Relaxed structures: Mg3Zn3S5Se

One point defect at a time was put into Mg3Zn3S5Se: Se-on-S antisite (site 5 of 5); Zn vacancy (next to 4 S). The perfect cell has 36 atoms. Its lattice was held, and the atoms relaxed.

A neutral Zn vacancy (next to 4 S) in Mg3Zn3S5Se (P3m1), 36-atom cell, spin-polarized, relaxed in r2SCAN (VASP):
{"group": "P31m", "cell": {"a": 6.815, "c": 19.305}, "sites": [["Mg", "1a", 0, 0, 0.9983], ["Mg", "2b", "1/3", "2/3", 0.9979], ["Mg", "3c", 0, 0.3337, 0.1693], ["Mg", "3c", 0, 0.6741, 0.3408], ["S", "1a", 0, 0, 0.3869], ["S", "1a", 0, 0, 0.8702], ["S", "2b", "1/3", "2/3", 0.3798], ["S", "2b", "1/3", "2/3", 0.8699], ["S", "3c", 0, 0.3336, 0.0415], ["S", "3c", 0, 0.6451, 0.5399], ["S", "3c", 0, 0.6674, 0.2128], ["Se", "3c", 0, 0.3312, 0.7052], ["Zn", "2b", "1/3", "2/3", 0.4993], ["Zn", "3c", 0, 0.3331, 0.8329], ["Zn", "3c", 0, 0.6662, 0.6571]]}

A neutral Zn vacancy (next to 4 S) in Mg3Zn3S5Se (P3m1), 36-atom cell, spin-polarized, relaxed in PBE (VASP):
{"group": "P31m", "cell": {"a": 6.88, "c": 19.472}, "sites": [["Mg", "1a", 0, 0, 0.0009], ["Mg", "2b", "1/3", "2/3", 0.0013], ["Mg", "3c", 0, 0.3274, 0.6597], ["Mg", "3c", 0, 0.6666, 0.8305], ["S", "1a", 0, 0, 0.1288], ["S", "1a", 0, 0, 0.6162], ["S", "2b", "1/3", "2/3", 0.1292], ["S", "2b", "1/3", "2/3", 0.6206], ["S", "3c", 0, 0.333, 0.7877], ["S", "3c", 0, 0.3541, 0.4607], ["S", "3c", 0, 0.6664, 0.9581], ["Se", "3c", 0, 0.6693, 0.2944], ["Zn", "2b", "1/3", "2/3", 0.5006], ["Zn", "3c", 0, 0.3344, 0.3437], ["Zn", "3c", 0, 0.6669, 0.1662]]}
